Relaxed structures: VMoNi4

Films of VMoNi4 with (110) faces were cut to different thicknesses. Each has the bulk's composition, and bare surfaces. Indices refer to the conventional cell of the ordered crystal (C2/m). The in-plane lattice was held at the bulk's, and all atoms relaxed.

The (110) surface of VMoNi4 (C2/m), 4.9 Å film, relaxed in PBE:
12
Lattice="4.4295 0.0018 0 -1.502 6.5871 0 0 0 17.0868" pbc="T T F"
Ni 1.484 1.247 6.627
Ni 2.921 4.679 6.677
V 3.646 0.375 7.414
Mo 0.627 3.653 7.391
Ni 2.864 2.605 8.084
Ni -0.023 5.988 8.16
Ni 0.679 1.611 8.926
Ni 2.221 4.995 9.002
V 2.941 0.638 9.673
Mo 0.029 3.946 9.696
Ni 2.165 2.922 10.409
Ni -0.828 6.351 10.46

The (110) surface of VMoNi4 (C2/m), 7.4 Å film, relaxed in PBE:
18
Lattice="4.4295 0.0018 0 -1.502 6.5871 0 0 0 19.5412" pbc="T T F"
Ni 1.486 1.274 6.644
Ni 2.96 4.638 6.648
V 3.683 0.339 7.446
Mo 0.719 3.619 7.351
Ni 2.923 2.612 8.1
Ni -0.022 5.961 8.133
Ni 0.705 1.644 8.936
Ni 2.18 4.965 8.937
V 2.915 0.675 9.771
Mo -0.051 3.968 9.771
Ni 2.148 2.972 10.604
Ni -0.807 6.291 10.605
Ni -0.079 1.974 11.409
Ni 1.405 5.325 11.441
V 2.147 1.011 12.095
Mo -0.82 4.316 12.191
Ni 4.344 0.076 12.897
Ni 1.368 3.299 12.893

The (110) surface of VMoNi4 (C2/m), 9.8 Å film, relaxed in PBE:
24
Lattice="4.4295 0.0018 0 -1.502 6.5871 0 0 0 21.9957" pbc="T T F"
Ni 1.47 1.252 6.634
Ni 2.972 4.662 6.657
V 3.687 0.337 7.437
Mo 0.705 3.626 7.368
Ni 2.908 2.596 8.082
Ni -0.009 5.979 8.14
Ni 0.692 1.624 8.939
Ni 2.199 4.983 8.942
Mo -0.035 3.962 9.729
V 2.906 0.676 9.811
Ni 2.152 2.974 10.587
Ni -0.812 6.294 10.603
Ni -0.047 1.978 11.393
Ni 1.419 5.299 11.409
V 2.166 1.011 12.184
Mo -0.824 4.31 12.267
Ni 4.381 0.062 13.056
Ni 1.372 3.291 13.053
Ni 3.58 2.294 13.856
Ni 0.663 5.678 13.914
V 1.385 1.35 14.558
Mo 2.866 4.647 14.627
Ni 0.599 3.612 15.339
Ni 3.602 0.434 15.362
